Relaxed structures: MgZnSe2

Hydrostatic pressure was applied to MgZnSe2. The atoms and the lattice relaxed at each pressure.

MgZnSe2 (R3m), relaxed in r2SCAN (VASP):
{"group": "R3m", "cell": {"a": 4.099, "c": 20.147}, "sites": [["Mg", "3a", 0, 0, 0.9999], ["Se", "3a", 0, 0, 0.1278], ["Se", "3a", 0, 0, 0.622], ["Zn", "3a", 0, 0, 0.5002]]}

MgZnSe2 (R3m), at 1.5 GPa, relaxed in r2SCAN (VASP):
{"group": "R3m", "cell": {"a": 4.064, "c": 19.99}, "sites": [["Mg", "3a", 0, 0, 0.0001], ["Se", "3a", 0, 0, 0.1278], ["Se", "3a", 0, 0, 0.622], ["Zn", "3a", 0, 0, 0.5001]]}

MgZnSe2 (R3m), at 3 GPa, relaxed in r2SCAN (VASP):
{"group": "R3m", "cell": {"a": 4.033, "c": 19.838}, "sites": [["Mg", "3a", 0, 0, 0.0002], ["Se", "3a", 0, 0, 0.1278], ["Se", "3a", 0, 0, 0.622], ["Zn", "3a", 0, 0, 0.4999]]}

MgZnSe2 (R3m), at 6 GPa, relaxed in r2SCAN (VASP):
{"group": "R3m", "cell": {"a": 3.978, "c": 19.597}, "sites": [["Mg", "3a", 0, 0, 0.9996], ["Se", "3a", 0, 0, 0.3781], ["Se", "3a", 0, 0, 0.8723], ["Zn", "3a", 0, 0, 0.5001]]}
